Relaxed structures: TaNbN2

One point defect at a time was put into TaNbN2: N vacancy (next to 6 Ta); Ta vacancy; N interstitial. The perfect cell has 32 atoms. Its lattice was held, and the atoms relaxed.

A neutral N vacancy (next to 6 Ta) in TaNbN2 (P-6m2), 32-atom cell, relaxed in PBE (VASP):
{"group": "P-6m2", "cell": {"a": 5.912, "c": 11.566}, "sites": [["N", "1b", 0, 0, 0.5], ["N", "2g", 0, 0, 0.2508], ["N", "3j", 0.0016, 0.5008, 0], ["N", "3k", 0.0002, 0.5001, 0.5], ["N", "6n", 0.0004, 0.5002, 0.2495], ["Nb", "2i", "2/3", "1/3", 0.3761], ["Nb", "6n", 0.1663, 0.3327, 0.3755], ["Ta", "2i", "2/3", "1/3", 0.125], ["Ta", "6n", 0.1664, 0.3329, 0.127]]}

A neutral Ta vacancy in TaNbN2 (P-6m2), 32-atom cell, relaxed in PBE (VASP):
{"group": "P3m1", "cell": {"a": 5.912, "c": 11.566}, "sites": [["N", "1b", "1/3", "2/3", 0.0043], ["N", "1b", "1/3", "2/3", 0.2452], ["N", "1b", "1/3", "2/3", 0.5003], ["N", "1b", "1/3", "2/3", 0.7502], ["N", "3d", 0.3308, 0.1654, 0.7521], ["N", "3d", 0.331, 0.1655, 0.4983], ["N", "3d", 0.3505, 0.1752, 0.9987], ["N", "3d", 0.3508, 0.1754, 0.251], ["Nb", "1a", 0, 0, 0.3631], ["Nb", "1a", 0, 0, 0.6246], ["Nb", "3d", 0.0005, 0.5002, 0.6246], ["Nb", "3d", 0.5017, 0.0034, 0.3743], ["Ta", "1a", 0, 0, 0.8871], ["Ta", "3d", 0.5015, 0.0029, 0.8755], ["Ta", "3d", 0.5064, 0.0128, 0.1255]]}

A neutral N interstitial in TaNbN2 (P-6m2), 32-atom cell, relaxed in PBE (VASP):
{"group": "P-6m2", "cell": {"a": 5.912, "c": 11.566}, "sites": [["N", "1e", "2/3", "1/3", 0], ["N", "2i", "2/3", "1/3", 0.2411], ["N", "2i", "2/3", "1/3", 0.4443], ["N", "3j", 0.1671, 0.3341, 0], ["N", "3k", 0.1647, 0.3294, 0.5], ["N", "6n", 0.1676, 0.3352, 0.2456], ["Nb", "2h", "1/3", "2/3", 0.1234], ["Nb", "6n", 0.3337, 0.1668, 0.1217], ["Ta", "2h", "1/3", "2/3", 0.3736], ["Ta", "6n", 0.3234, 0.1617, 0.3652]]}
